Relaxed structures: In5AlAs6

One point defect at a time was put into In5AlAs6: Al-on-As antisite (site 1 of 6); As vacancy (site 3 of 6); In vacancy (site 2 of 5). The perfect cell has 36 atoms. Its lattice was held, and the atoms relaxed.

A neutral Al-on-As antisite (site 1 of 6) in In5AlAs6 (P1), 36-atom cell, relaxed in r2SCAN:
36
Lattice="-1.9593 4.2665 8.3107 9.2888 -2.1336 -0.004 1.9591 8.5342 -8.3113" pbc="T T T"
In 2.837 8.511 -5.874
As 4.412 6.428 -5.521
In 8.83 8.534 -4.46
In 8.815 4.277 -4.446
As 1.027 4.271 -4.048
As 1.014 8.535 -3.972
In 5.328 2.153 -3.111
In 5.309 6.399 -3.062
As 6.816 4.278 -2.741
As 6.829 8.523 -2.749
Al 1.954 4.259 -1.755
Al 1.957 8.543 -1.695
As 3.286 2.15 -1.449
As 3.246 6.399 -1.406
As 3.309 10.642 -1.44
In 7.825 -0.048 -0.351
In 7.884 4.27 -0.354
In 7.837 8.557 -0.317
As 0.096 4.24 -0.122
As 0.108 8.561 -0.048
In 4.361 2.146 0.982
In 4.39 6.384 0.992
In 4.378 10.689 0.997
As 5.87 0.027 1.396
As 5.908 4.262 1.385
As 5.866 8.536 1.408
In 0.982 4.255 2.361
In 0.991 8.551 2.443
As 2.423 2.109 2.755
As 2.446 6.396 2.751
In 6.86 4.26 3.861
As -0.9 4.268 4.201
In 3.381 2.107 5.198
As 4.829 4.267 5.536
Al 0.084 4.245 6.472
Al -1.749 4.292 8.188

A neutral Al-on-As antisite (site 1 of 6) in In5AlAs6 (P1), 36-atom cell, relaxed in PBEsol:
36
Lattice="-1.9527 4.2538 8.2989 9.2606 -2.1265 -0.0037 1.9525 8.5045 -8.2974" pbc="T T T"
In 2.818 8.498 -5.861
As 4.39 6.418 -5.52
In 8.785 4.26 -4.444
In 8.799 8.505 -4.449
As 1.023 4.256 -4.048
As 1.006 8.505 -3.967
In 5.317 2.142 -3.104
In 5.286 6.376 -3.063
As 6.796 4.263 -2.737
As 6.809 8.487 -2.74
Al 1.95 4.242 -1.754
Al 1.951 8.514 -1.688
As 3.283 2.139 -1.444
As 3.24 6.376 -1.401
As 3.305 10.606 -1.435
In 7.857 4.256 -0.352
In 7.803 -0.049 -0.335
In 7.814 8.539 -0.314
As 0.093 4.222 -0.12
As 0.099 8.535 -0.043
In 4.346 2.139 0.982
In 4.377 6.36 0.99
In 4.363 10.652 0.998
As 5.851 0.026 1.4
As 5.891 4.245 1.387
As 5.847 8.507 1.406
In 0.979 4.247 2.353
In 0.988 8.526 2.437
As 2.416 2.107 2.754
As 2.443 6.378 2.752
In 6.837 4.247 3.858
As -0.899 4.254 4.189
In 3.375 2.096 5.192
As 4.823 4.247 5.541
Al 0.093 4.231 6.454
Al -1.736 4.271 8.172

A neutral As vacancy (site 3 of 6) in In5AlAs6 (P1), 36-atom cell, relaxed in r2SCAN:
35
Lattice="-1.9593 4.2665 8.3107 9.2888 -2.1336 -0.004 1.9591 8.5342 -8.3113" pbc="T T T"
In 3.015 8.58 -5.908
As 4.507 6.405 -5.727
In 8.835 4.237 -4.491
In 8.766 8.558 -4.405
As 1.031 4.222 -4.061
As 1.032 8.54 -4.119
In 5.405 6.339 -3.223
As 6.848 4.193 -2.771
As 6.713 8.562 -2.752
In 4.671 10.353 -2.464
Al 2.107 8.43 -1.914
Al 1.965 4.299 -1.757
As 3.361 6.343 -1.496
As 3.329 2.238 -1.327
In 7.821 0.071 -0.414
In 7.971 4.301 -0.391
In 7.92 8.455 -0.44
As 0.294 8.559 -0.176
As 0.152 4.268 -0.076
In 4.483 10.709 0.672
In 4.446 6.423 0.961
In 4.383 2.167 1.178
As 5.961 8.557 1.33
As 5.925 0.039 1.41
As 5.959 4.293 1.362
In 1.045 4.243 2.433
In 1.016 8.542 2.393
As 2.498 6.404 2.757
As 2.482 2.14 3.058
In 6.711 4.261 3.906
As -0.928 4.296 4.256
In 3.407 6.292 5.235
As 4.644 4.007 5.597
Al -0.297 4.803 6.535
As -1.893 4.282 8.249

A neutral As vacancy (site 3 of 6) in In5AlAs6 (P1), 36-atom cell, relaxed in PBEsol:
35
Lattice="-1.9527 4.2538 8.2989 9.2606 -2.1265 -0.0037 1.9525 8.5045 -8.2974" pbc="T T T"
In 3.013 8.565 -5.898
As 4.483 6.383 -5.714
In 8.815 4.236 -4.475
In 8.734 8.531 -4.408
As 1.018 4.207 -4.056
As 1.039 8.528 -4.106
In 5.395 6.323 -3.218
As 6.827 4.177 -2.767
As 6.685 8.552 -2.759
In 4.664 10.347 -2.449
Al 2.098 8.408 -1.888
Al 1.958 4.285 -1.755
As 3.362 6.326 -1.489
As 3.332 2.235 -1.319
In 7.798 0.061 -0.427
In 7.95 4.277 -0.394
In 7.891 8.429 -0.448
As 0.282 8.529 -0.166
As 0.15 4.243 -0.071
In 4.446 10.654 0.682
In 4.435 6.402 0.968
In 4.375 2.156 1.177
As 5.945 8.535 1.33
As 5.897 0.017 1.39
As 5.947 4.276 1.358
In 1.049 4.222 2.428
In 1.001 8.513 2.394
As 2.488 6.385 2.754
As 2.495 2.137 3.076
In 6.692 4.24 3.896
As -0.926 4.279 4.235
In 3.397 6.266 5.225
As 4.625 3.978 5.578
Al -0.294 4.785 6.526
As -1.894 4.265 8.248

A neutral In vacancy (site 2 of 5) in In5AlAs6 (P1), 36-atom cell, relaxed in r2SCAN:
35
Lattice="-1.9593 4.2665 8.3107 9.2888 -2.1336 -0.004 1.9591 8.5342 -8.3113" pbc="T T T"
In 2.999 8.63 -5.854
As 4.428 6.414 -5.574
In 8.812 4.271 -4.482
In 8.741 8.546 -4.408
As 1.019 8.547 -4.058
As 1.008 4.251 -4.032
In 5.382 6.502 -3.097
As 6.81 4.261 -2.757
As 6.645 8.815 -2.825
Al 1.982 8.561 -1.76
Al 1.972 4.26 -1.73
As 3.318 10.671 -1.532
As 3.267 2.124 -1.387
As 3.272 6.405 -1.445
In 7.844 -0.015 -0.49
In 7.857 8.568 -0.48
In 7.91 4.247 -0.358
As 0.13 4.225 -0.064
As 0.11 8.56 -0.099
In 4.406 10.684 0.89
In 4.403 6.402 0.98
In 4.344 2.12 1.086
As 5.919 8.545 1.341
As 5.928 0.002 1.362
As 5.912 4.259 1.383
In 0.961 8.539 2.424
In 1.038 4.166 2.471
As 2.453 6.388 2.769
As 2.603 2.13 3.108
In 6.765 4.25 3.911
As -0.938 4.273 4.256
In 3.396 6.303 5.251
As 4.661 3.982 5.486
Al 0.011 4.242 6.561
As -1.829 4.281 8.245

A neutral In vacancy (site 2 of 5) in In5AlAs6 (P1), 36-atom cell, relaxed in PBEsol:
35
Lattice="-1.9527 4.2538 8.2989 9.2606 -2.1265 -0.0037 1.9525 8.5045 -8.2974" pbc="T T T"
In 2.999 8.624 -5.837
As 4.41 6.395 -5.565
In 8.784 4.258 -4.478
In 8.69 8.515 -4.384
As 0.99 4.225 -4.024
As 1.013 8.529 -4.05
In 5.383 6.502 -3.094
As 6.786 4.249 -2.751
As 6.563 8.873 -2.847
Al 2.003 8.563 -1.754
Al 1.973 4.245 -1.724
As 3.411 10.643 -1.608
As 3.267 2.111 -1.375
As 3.272 6.392 -1.447
In 7.806 -0.021 -0.515
In 7.816 8.555 -0.507
In 7.896 4.234 -0.354
As 0.13 4.195 -0.051
As 0.107 8.551 -0.11
In 4.37 10.653 0.87
In 4.39 6.379 0.978
In 4.317 2.105 1.105
As 5.897 8.527 1.334
As 5.908 -0.004 1.362
As 5.894 4.239 1.387
In 0.942 8.511 2.418
In 1.048 4.128 2.482
As 2.446 6.363 2.772
As 2.646 2.119 3.204
In 6.716 4.224 3.925
As -0.939 4.252 4.253
In 3.405 6.261 5.253
As 4.581 3.879 5.466
Al 0.033 4.206 6.555
As -1.818 4.27 8.236
